Relaxed structures: W2Mo

Films of W2Mo with (010) faces were cut to different thicknesses. Each has the bulk's composition, and bare surfaces. The in-plane lattice was held at the bulk's, and all atoms relaxed.

W2Mo (Cmmm), relaxed in PBE (GPAW):
{"group": "Cmmm", "cell": {"a": 4.493, "b": 9.53, "c": 4.484}, "sites": [["Mo", "4j", 0, 0.1666, 0.5], ["W", "2a", 0, 0, 0], ["W", "2c", 0, 0.5, 0.5], ["W", "4i", 0, 0.3333, 0]]}

The (010) surface of W2Mo (Cmmm), 4.8 Å film, relaxed in PBE (GPAW):
6
Lattice="4.4845 0 0 0 4.4925 0 0 0 16.1815" pbc="T T F"
Mo 2.242 2.246 6.575
W 0 0 6.66
W 2.242 0 8.091
W 0 2.246 8.091
W 0 0 9.522
Mo 2.242 2.246 9.606

The (010) surface of W2Mo (Cmmm), 9.5 Å film, relaxed in PBE (GPAW):
12
Lattice="4.4845 0 0 0 4.4925 0 0 0 20.9513" pbc="T T F"
Mo 2.242 2.246 6.637
W 0 0 6.667
W 2.242 0 8.062
W 0 2.246 8.064
W 0 0 9.704
Mo 2.242 2.246 9.711
Mo 2.242 0 11.24
W 0 2.246 11.247
W 0 0 12.888
W 2.242 2.246 12.889
Mo 2.242 0 14.314
W 0 2.246 14.284

The (010) surface of W2Mo (Cmmm), 14.3 Å film, relaxed in PBE (GPAW):
18
Lattice="4.4845 0 0 0 4.4925 0 0 0 25.721" pbc="T T F"
Mo 2.242 2.246 6.646
W 0 0 6.677
W 2.242 0 8.067
W 0 2.246 8.068
W 0 0 9.699
Mo 2.242 2.246 9.704
Mo 2.242 0 11.273
W 0 2.246 11.272
W 0 0 12.861
W 2.242 2.246 12.861
Mo 2.242 0 14.449
W 0 2.246 14.449
W 0 0 16.022
Mo 2.242 2.246 16.017
W 2.242 0 17.654
W 0 2.246 17.653
W 0 0 19.044
Mo 2.242 2.246 19.075

The (010) surface of W2Mo (Cmmm), 19.1 Å film, relaxed in PBE (GPAW):
24
Lattice="4.4845 0 0 0 4.4925 0 0 0 30.4908" pbc="T T F"
W 0 0 6.685
Mo 2.242 2.246 6.652
W 2.242 0 8.072
W 0 2.246 8.074
W 0 0 9.7
Mo 2.242 2.246 9.716
Mo 2.242 0 11.27
W 0 2.246 11.273
W 0 0 12.862
W 2.242 2.246 12.868
Mo 2.242 0 14.45
W 0 2.246 14.457
W 0 0 16.033
Mo 2.242 2.246 16.04
W 2.242 0 17.623
W 0 2.246 17.629
W 0 0 19.218
Mo 2.242 2.246 19.221
Mo 2.242 0 20.775
W 0 2.246 20.791
W 0 0 22.417
W 2.242 2.246 22.419
Mo 2.242 0 23.839
W 0 2.246 23.806
